Relaxed structures: SiGe

One point defect at a time was put into SiGe: Si vacancy (site 1 of 3); Si vacancy (site 2 of 3); Ge vacancy (site 1 of 3). The perfect cell has 36 atoms. Its lattice was held, and the atoms relaxed.

SiGe (P63mc), relaxed in r2SCAN (VASP):
{"group": "P6_3mc", "cell": {"a": 3.906, "c": 19.373}, "sites": [["Ge", "2b", "1/3", "2/3", 0.0218], ["Ge", "2b", "1/3", "2/3", 0.3556], ["Ge", "2b", "1/3", "2/3", 0.8103], ["Si", "2b", "1/3", "2/3", 0.1466], ["Si", "2b", "1/3", "2/3", 0.4798], ["Si", "2b", "1/3", "2/3", 0.6858]]}

SiGe (P63mc), relaxed in PBEsol (GPAW):
{"group": "P6_3mc", "cell": {"a": 3.912, "c": 19.395}, "sites": [["Ge", "2b", "1/3", "2/3", 0.1897], ["Ge", "2b", "1/3", "2/3", 0.6444], ["Ge", "2b", "1/3", "2/3", 0.9782], ["Si", "2b", "1/3", "2/3", 0.3143], ["Si", "2b", "1/3", "2/3", 0.5202], ["Si", "2b", "1/3", "2/3", 0.8532]]}

A neutral Si vacancy (site 1 of 3) in SiGe (P63mc), 36-atom cell, spin-polarized, relaxed in r2SCAN (VASP):
{"group": "P31m", "cell": {"a": 6.765, "c": 19.373}, "sites": [["Ge", "1a", 0, 0, 0.1943], ["Ge", "1a", 0, 0, 0.5277], ["Ge", "1a", 0, 0, 0.8597], ["Ge", "2b", "1/3", "2/3", 0.3166], ["Ge", "2b", "1/3", "2/3", 0.5217], ["Ge", "2b", "1/3", "2/3", 0.8601], ["Ge", "3c", 0, 0.2851, 0.3556], ["Ge", "3c", 0, 0.3331, 0.0269], ["Ge", "3c", 0, 0.3342, 0.8135], ["Si", "1a", 0, 0, 0.6515], ["Si", "1a", 0, 0, 0.9843], ["Si", "2b", "1/3", "2/3", 0.1917], ["Si", "2b", "1/3", "2/3", 0.6479], ["Si", "2b", "1/3", "2/3", 0.9844], ["Si", "3c", 0, 0.3277, 0.4804], ["Si", "3c", 0, 0.335, 0.6886], ["Si", "3c", 0, 0.3369, 0.1524]]}

A neutral Si vacancy (site 1 of 3) in SiGe (P63mc), 36-atom cell, spin-polarized, relaxed in PBEsol (GPAW):
{"group": "P31m", "cell": {"a": 6.776, "c": 19.395}, "sites": [["Ge", "1a", 0, 0, 0.2065], ["Ge", "1a", 0, 0, 0.5272], ["Ge", "1a", 0, 0, 0.8596], ["Ge", "2b", "1/3", "2/3", 0.3161], ["Ge", "2b", "1/3", "2/3", 0.5196], ["Ge", "2b", "1/3", "2/3", 0.8612], ["Ge", "3c", 0, 0.2767, 0.3528], ["Ge", "3c", 0, 0.3317, 0.0287], ["Ge", "3c", 0, 0.335, 0.8129], ["Si", "1a", 0, 0, 0.6514], ["Si", "1a", 0, 0, 0.9844], ["Si", "2b", "1/3", "2/3", 0.191], ["Si", "2b", "1/3", "2/3", 0.6464], ["Si", "2b", "1/3", "2/3", 0.9858], ["Si", "3c", 0, 0.3263, 0.4784], ["Si", "3c", 0, 0.3309, 0.1545], ["Si", "3c", 0, 0.3357, 0.6876]]}

A neutral Si vacancy (site 2 of 3) in SiGe (P63mc), 36-atom cell, spin-polarized, relaxed in r2SCAN (VASP):
{"group": "P31m", "cell": {"a": 6.765, "c": 19.373}, "sites": [["Ge", "1a", 0, 0, 0.0375], ["Ge", "1a", 0, 0, 0.355], ["Ge", "1a", 0, 0, 0.8106], ["Ge", "2b", "1/3", "2/3", 0.0217], ["Ge", "2b", "1/3", "2/3", 0.3518], ["Ge", "2b", "1/3", "2/3", 0.8133], ["Ge", "3c", 0, 0.6652, 0.5209], ["Ge", "3c", 0, 0.6698, 0.3052], ["Ge", "3c", 0, 0.67, 0.8584], ["Si", "1a", 0, 0, 0.4794], ["Si", "1a", 0, 0, 0.6857], ["Si", "2b", "1/3", "2/3", 0.1455], ["Si", "2b", "1/3", "2/3", 0.4775], ["Si", "2b", "1/3", "2/3", 0.6874], ["Si", "3c", 0, 0.6655, 0.647], ["Si", "3c", 0, 0.6743, 0.9838], ["Si", "3c", 0, 0.6761, 0.1813]]}

A neutral Si vacancy (site 2 of 3) in SiGe (P63mc), 36-atom cell, spin-polarized, relaxed in PBEsol (GPAW):
{"group": "P31m", "cell": {"a": 6.776, "c": 19.395}, "sites": [["Ge", "1a", 0, 0, 0.0541], ["Ge", "1a", 0, 0, 0.3549], ["Ge", "1a", 0, 0, 0.8096], ["Ge", "2b", "1/3", "2/3", 0.0218], ["Ge", "2b", "1/3", "2/3", 0.3486], ["Ge", "2b", "1/3", "2/3", 0.8154], ["Ge", "3c", 0, 0.6637, 0.5202], ["Ge", "3c", 0, 0.6731, 0.3022], ["Ge", "3c", 0, 0.6732, 0.8605], ["Si", "1a", 0, 0, 0.4796], ["Si", "1a", 0, 0, 0.6844], ["Si", "2b", "1/3", "2/3", 0.1456], ["Si", "2b", "1/3", "2/3", 0.4754], ["Si", "2b", "1/3", "2/3", 0.6884], ["Si", "3c", 0, 0.6641, 0.647], ["Si", "3c", 0, 0.6831, 0.9865], ["Si", "3c", 0, 0.6884, 0.177]]}

A neutral Ge vacancy (site 1 of 3) in SiGe (P63mc), 36-atom cell, spin-polarized, relaxed in r2SCAN (VASP):
{"group": "P31m", "cell": {"a": 6.765, "c": 19.373}, "sites": [["Ge", "1a", 0, 0, 0.3551], ["Ge", "1a", 0, 0, 0.8085], ["Ge", "2b", "1/3", "2/3", 0.019], ["Ge", "2b", "1/3", "2/3", 0.3546], ["Ge", "2b", "1/3", "2/3", 0.8139], ["Ge", "3c", 0, 0.6658, 0.522], ["Ge", "3c", 0, 0.6672, 0.3081], ["Ge", "3c", 0, 0.6717, 0.8595], ["Si", "1a", 0, 0, 0.1442], ["Si", "1a", 0, 0, 0.4797], ["Si", "1a", 0, 0, 0.6848], ["Si", "2b", "1/3", "2/3", 0.144], ["Si", "2b", "1/3", "2/3", 0.4791], ["Si", "2b", "1/3", "2/3", 0.6881], ["Si", "3c", 0, 0.6651, 0.6474], ["Si", "3c", 0, 0.6676, 0.1828], ["Si", "3c", 0, 0.7061, 0.9832]]}

A neutral Ge vacancy (site 1 of 3) in SiGe (P63mc), 36-atom cell, spin-polarized, relaxed in PBEsol (GPAW):
{"group": "P31m", "cell": {"a": 6.776, "c": 19.395}, "sites": [["Ge", "1a", 0, 0, 0.3557], ["Ge", "1a", 0, 0, 0.8084], ["Ge", "2b", "1/3", "2/3", 0.0188], ["Ge", "2b", "1/3", "2/3", 0.3533], ["Ge", "2b", "1/3", "2/3", 0.8166], ["Ge", "3c", 0, 0.6646, 0.5225], ["Ge", "3c", 0, 0.6695, 0.3058], ["Ge", "3c", 0, 0.6747, 0.8621], ["Si", "1a", 0, 0, 0.1306], ["Si", "1a", 0, 0, 0.4805], ["Si", "1a", 0, 0, 0.6845], ["Si", "2b", "1/3", "2/3", 0.1441], ["Si", "2b", "1/3", "2/3", 0.4782], ["Si", "2b", "1/3", "2/3", 0.6899], ["Si", "3c", 0, 0.664, 0.6484], ["Si", "3c", 0, 0.6745, 0.18], ["Si", "3c", 0, 0.7241, 0.9867]]}
